Computed properties of CoPd5 (C2/m)

CoPd5 was modelled from CoNi5 (C2/m; itself made from Ni by substitution) by replacing Ni by Pd.

Structure relaxed by PBEsol in the program VASP. Also run on that structure: r2SCAN+SOC (VASP) and MS2 (VASP). Relaxed separately: the machine-learned potential MACE-MPA-0.

Computing times, on virtual CPUs of a shared AMD EPYC server
Method | k-points | One run
PBEsol (VASP) | 11×11×10 | not given
MS2 (VASP) | 11×11×10 | not given
r2SCAN+SOC (VASP) | 11×11×10 | not given
OFR2 (VASP) | 11×11×10 | not given
MACE-MPA-0 | n/a | under 1 s on 1 CPU
PBEsol+DMFT (w2dynamics) | 8×8×8 | 19 min on 16 CPUs
One run is the wall time to compute the 6-atom cell from scratch, at fixed geometry with those k-points, plus any analysis of its bands, orbitals and charges, which differs between methods. DMFT's k-points and times are for primitive cells, which can have fewer atoms, and one run covers its bands and all the iterations of its loop.

The density of states is a broadened average over interpolated bands, and can be 20% or more from the value at the Fermi level itself. Bulk CoPd5 was computed with parallel spins. At its relaxed geometry under PBEsol, one antiparallel start ends about 165 meV per magnetic atom higher, and no other order was tried.

The crystal is monoclinic, C2/m (No. 12), with a = 4.688 Å, b = 8.127 Å, c = 4.678 Å, β = 109.4°. Its sites are Co 2d (0, 1/2, 1/2); Pd 4g (0, 0.337, 0), 4h (0, 0.167, 1/2), 2a (0, 0, 0).

Formation energy (eV/atom): PBEsol gives 0.030, MACE-MPA-0 gives 0.024
Spin moment per atom (μB): PBEsol gives 0.64, r2SCAN+SOC gives 0.64, MS2 gives 0.68
Volume per atom (Å³): PBEsol gives 14.01, MACE-MPA-0 gives 14.88
Bulk modulus (GPa): MACE-MPA-0 gives 154
Density of states at E_F (states/eV per atom): PBEsol gives 1.29, r2SCAN+SOC gives 1.01, MS2 gives 1.10

It has no band gap in PBEsol, and the states at the Fermi level are mainly Pd d and Co d. The force field EAM disagrees on the bulk modulus, giving 204 GPa. Dynamical mean-field theory (PBEsol+DMFT in w2dynamics; U = 7.3 eV and J = 0.88 eV on Co d; U = 5.1 eV and J = 0.7 eV on Pd d) describes the paramagnet at 600 K. Such results depend on U and J. The paramagnet is a metal whose carriers scatter off the localised d electrons of Co, so no mass enhancement is given. It has unscreened d moments of up to 1.9 μB.

At 0 K, MACE-MPA-0 finds no imaginary vibration in a supercell of 48 atoms. In PBEsol it is unstable against its elements.